Relaxed structures: TaW

In TaW, every Ta atom was replaced by Ti or Nb. Each began in the structure of TaW, and the atoms and the lattice relaxed within its symmetry.

TaW (Cmme), relaxed in PBE (VASP):
{"group": "Cmme", "cell": {"a": 3.236, "b": 4.629, "c": 9.126}, "sites": [["Ta", "4g", 0, 0.25, 0.3691], ["W", "4g", 0, 0.25, 0.8807]]}

TiW (Cmme), unstable to distortion according to a learned potential, relaxed in PBE (VASP):
{"group": "Cmme", "cell": {"a": 3.161, "b": 4.574, "c": 9.148}, "sites": [["Ti", "4g", 0, 0.25, 0.3646], ["W", "4g", 0, 0.25, 0.8792]]}

NbW (Cmme), relaxed in PBE (VASP):
{"group": "Cmme", "cell": {"a": 3.229, "b": 4.574, "c": 9.209}, "sites": [["Nb", "4g", 0, 0.25, 0.3682], ["W", "4g", 0, 0.25, 0.8811]]}
